Computed properties of LuSc2F9 (Cmmm)

This crystal was derived from YSc2F9 (Amm2; itself made from ScF3 by substitution) by replacing Y by Lu.

How was it computed?
The DFT code relaxed the cell in PBEsol, with the DFT code's soft PAW datasets, plane waves to 420 eV, Gaussian smearing of 0.02 eV. That geometry also served for the hybrid HSE03. A copy was also relaxed with the machine-learned potential PET-MAD-S 1.6.

Computing times, on virtual CPUs of a shared Intel Xeon (Granite Rapids) server
Method | k-points | One run
PBEsol | 6×5×5 | 1.6 min on 1 CPU
HSE03 | 3×3×3 | 4.4 min on 1 CPU
PET-MAD-S 1.6 | n/a | under 1 s on 1 CPU
One run is the wall time to compute the 12-atom cell from scratch, at fixed geometry with those k-points, plus any analysis of its bands, orbitals and charges, which differs between methods.

Where are the atoms?
{"space_group": "Cmmm (No. 65)", "abc_angstrom": [5.794, 17.385, 4.115], "angles": [90, 90, 90], "sites": [["F", "2d", 0, 0, 0.5], ["F", "4e", 0.25, 0.25, 0], ["F", "4j", 0, 0.3299, 0.5], ["F", "8p", 0.2587, 0.0872, 0], ["Sc", "4i", 0, 0.3304, 0], ["Lu", "2a", 0, 0, 0]]}

Lu has 6 F at 2.06 to 2.13 Å; Sc has 6 F at 2.00 to 2.06 Å.

What does the calculation predict?
Property | PBEsol | HSE03 | PET-MAD-S 1.6
Band gap (eV) | 5.58 | 8.62 | n/a
Formation energy (eV/atom) | −3.977 | n/a | −4.302
Volume per atom (Å³) | 17.27 | n/a | 17.31
Bulk modulus (GPa) | 92 | n/a | 89
Long-wavelength refractive index | 1.48 | n/a | n/a
Shear modulus (GPa) | 39 | n/a | 38
Debye temperature from elasticity (K) | 432 | n/a | 423
Highest TO phonon at Γ (cm⁻¹) | 622 | n/a | 621

In PBEsol the gap is direct; the valence edge is mainly Lu f; the conduction edge is mainly Sc d.

What is known of its stability?
At 0 K, PBEsol finds a vibration that is very soft or unstable.